Crystal record: AgCuZn2 (P63/mmc)

AgCuZn2 was derived from MgCuZn2 (P63/mmc) by replacing Mg by Ag.

r2SCAN: meta-GGA DFT (our DFT code), gave the structure
PBEsol: plane-wave DFT (our DFT code), relaxed for itself
PET-MAD-S 1.6: machine-learned potential, relaxed for itself

Computing times, on virtual CPUs of a shared AMD EPYC server
Method | k-points | One run
r2SCAN (our DFT code) | 10×10×5 | 36 s on 1 CPU
r2SCAN (GPAW) | 10×10×5 | not given
PBEsol (our DFT code) | 10×10×5 | 24 s on 1 CPU
r2SCAN (VASP) | 10×10×5 | not given
HLE17 (VASP) | 10×10×5 | not given
HSE06 (our DFT code) | 8×8×4 | 32 s on 6 CPUs
PET-MAD-S 1.6 | n/a | under 1 s on 1 CPU
One run is the wall time to compute the 8-atom cell from scratch, at fixed geometry with those k-points, plus any analysis of its bands, orbitals and charges, which differs between methods.

A machine-learned potential finds that this structure, once disturbed, distorts and gains at least 61 meV per atom. The density of states is a broadened average over interpolated bands, and can be 20% or more from the value at the Fermi level itself.

Formation energy (eV/atom): r2SCAN gives 0.066, PBEsol gives 0.061, PET-MAD-S 1.6 gives 0.046
Volume per atom (Å³): r2SCAN gives 14.92, PBEsol gives 14.61, PET-MAD-S 1.6 gives 14.89
Bulk modulus (GPa): PBEsol gives 108, PET-MAD-S 1.6 gives 88
Density of states at E_F (states/eV per atom): r2SCAN gives 0.35, PBEsol gives 0.36
Highest phonon at Γ (cm⁻¹): PBEsol gives 207, PET-MAD-S 1.6 gives 197

It has no band gap in r2SCAN. It has none in HSE06 either.

At 0 K, PBEsol finds a vibration that is very soft or unstable. In r2SCAN it is unstable against its elements.

The crystal is hexagonal (P63/mmc). Its primitive cell in POSCAR format:
AgCuZn2
1.0
4.1649 0 0
-2.0824 3.6069 0
0 0 7.9448
Ag Cu Zn
2 2 4
Direct
0.3333 0.6667 0.25
0.6667 0.3333 0.75
0 0 0
0 0 0.5
0.3333 0.6667 0.5875
0.6667 0.3333 0.4125
0.6667 0.3333 0.0875
0.3333 0.6667 0.9125